Relaxed structures: WSSe

In a sheet of WSSe, every W atom was replaced by Mo or Re. Each began in the structure of WSSe, and the atoms and the in-plane lattice relaxed within its symmetry.

A sheet of MoSSe, relaxed in PBE (GPAW):
6
Lattice="5.6222 0 0 0 3.2499 0 0 0 16.396" pbc="T T F"
Se 0.993 1.625 6.511
S 3.811 0 6.649
Mo 1.966 0 8.198
Mo 4.712 1.625 8.198
S 3.811 0 9.747
Se 0.993 1.625 9.885

A sheet of ReSSe, held on the lattice of WSSe, relaxed in PBE (GPAW):
6
Lattice="5.6245 0 0 0 3.2517 0 0 0 16.41" pbc="T T F"
S 3.861 0 6.507
Se 0.935 1.626 6.687
Re 2.216 0 8.205
Re 4.485 1.626 8.205
Se 0.935 1.626 9.723
S 3.861 0 9.903
